Computed properties of HgPbSn4TeSSe4 (Cmmm)

This crystal was derived from PbSn2SSe2 (Fmm2) by replacing 50% of the S by Te in an ordered pattern, then replacing 50% of the Pb by Hg in an ordered pattern.

How was it computed?
r2SCAN: meta-GGA DFT (VASP), gave the structure
PBEsol: plane-wave DFT (GPAW), relaxed for itself
PET-MAD-S 1.6: machine-learned potential, relaxed for itself

Computing times, on virtual CPUs of a shared Intel Xeon server
Method | k-points | One run
r2SCAN (VASP) | 6×6×6 | not given
r2SCAN (GPAW) | 6×6×6 | 10 min on 8 CPUs
PBEsol (GPAW) | 6×6×6 | 3.7 min on 8 CPUs
r2SCAN-L (VASP) | 6×6×6 | not given
HSE06 (VASP) | 3×3×3 | not given
PET-MAD-S 1.6 | n/a | under 1 s on 1 CPU
One run is the wall time to compute the 12-atom cell from scratch, at fixed geometry with those k-points, plus any analysis of its bands, orbitals and charges, which differs between methods.

A machine-learned potential finds that this structure, once disturbed, distorts and gains at least 8 meV per atom. The formation energy's elemental references include the S8 molecule. The density of states is a broadened average over interpolated bands, and can be 20% or more from the value at the Fermi level itself.

Where are the atoms?
Orthorhombic, Cmmm (No. 65), with a = 5.930 Å, b = 18.214 Å, c = 6.111 Å
Te 2a (0, 0, 0)
S 2c (0, 1/2, 1/2)
Se 4i (0, 0.3307, 0), 4j (0, 0.1711, 1/2)
Sn 4j (0, 0.3426, 1/2), 4i (0, 0.1733, 0)
Hg 2b (0, 1/2, 0)
Pb 2d (0, 0, 1/2)

What is known of its stability?
At 0 K, PET-MAD-S 1.6 finds it unstable, with imaginary vibration at the zone centre (down to 64i cm⁻¹).

What does the calculation predict?
Formation energy (eV/atom): r2SCAN gives −0.359, PBEsol gives −0.362, PET-MAD-S 1.6 gives −0.376
Volume per atom (Å³): r2SCAN gives 27.50, PBEsol gives 26.38, PET-MAD-S 1.6 gives 27.59
Density of states within 0.4 eV of E_F (states/eV per atom): r2SCAN gives 0.24, PBEsol gives 0.25

It has no band gap in r2SCAN.